TiMo3N4 (P3m1)

The starting structure is that of MoN (P6_3/mmc), with 1/4 of the Mo replaced by Ti in one ordered arrangement.

Our DFT code relaxed the cell in r2SCAN, with our DFT code's soft PAW datasets, plane waves to 500 eV, Gaussian smearing of 0.1 eV. A copy was also relaxed with PBEsol (our DFT code), the machine-learned potential SevenNet-l3i5 and the hybrid HSE06 (our DFT code).

Computing times, on virtual CPUs of a shared AMD EPYC server
Method | k-points | One run
r2SCAN (our DFT code) | 12×12×2 | 1.7 min on 1 CPU
r2SCAN (VASP) | 12×12×2 | not given
PBEsol (our DFT code) | 12×12×2 | 57 s on 1 CPU
MS-B86bl (VASP) | 12×12×2 | not given
r2SCAN+D3(BJ) (our DFT code) | 12×12×2 | 89 s on 1 CPU
HSE06 (our DFT code) | 11×11×2 | 85 s on 8 CPUs
SevenNet-l3i5 | n/a | under 1 s on 1 CPU
One run is the wall time to compute the 16-atom cell from scratch, at fixed geometry with those k-points, plus any analysis of its bands, orbitals and charges, which differs between methods.

HSE06 tends to make a metal's bands too wide and its moments too large, so a GGA is often nearer to measurement. The density of states is a broadened average over interpolated bands, and can be 20% or more from the value at the Fermi level itself. The k-mesh alone can make changes of about 3% in the density of states, so its trend here is hardly resolved.

The crystal is trigonal (P3m1). Its primitive cell in fractional coordinates:
a, b, c = 2.848, 2.848, 22.539 Å; α, β, γ = 90°, 90°, 120°
N 0.3333 0.6667 0.1848
N 0.6667 0.3333 0.3145
N 0.6667 0.3333 0.4371
N 0.3333 0.6667 0.0643
N 0.3333 0.6667 0.6878
N 0.6667 0.3333 0.8114
N 0.6667 0.3333 0.9332
N 0.3333 0.6667 0.5667
Ti 0 0 0.3758
Ti 0 0 0.7495
Mo 0 0 0.1253
Mo 0 0 0.2527
Mo 0 0 0.9993
Mo 0 0 0.6263
Mo 0 0 0.8726
Mo 0 0 0.4988

Method | Formation energy (eV/atom) | Bulk modulus (GPa) | Density of states within 0.4 eV of E_F (states/eV per atom)
r2SCAN | −0.812 | n/a | 0.40
PBEsol | −0.887 | n/a | 0.41
SevenNet-l3i5 | −0.719 | 291 | n/a
HSE06 | −0.695 | n/a | 0.31

At 0 K, PBEsol finds no imaginary vibration at the zone centre, though SevenNet-l3i5 finds it unstable, with imaginary vibration in a supercell of 64 atoms (down to 83i cm⁻¹).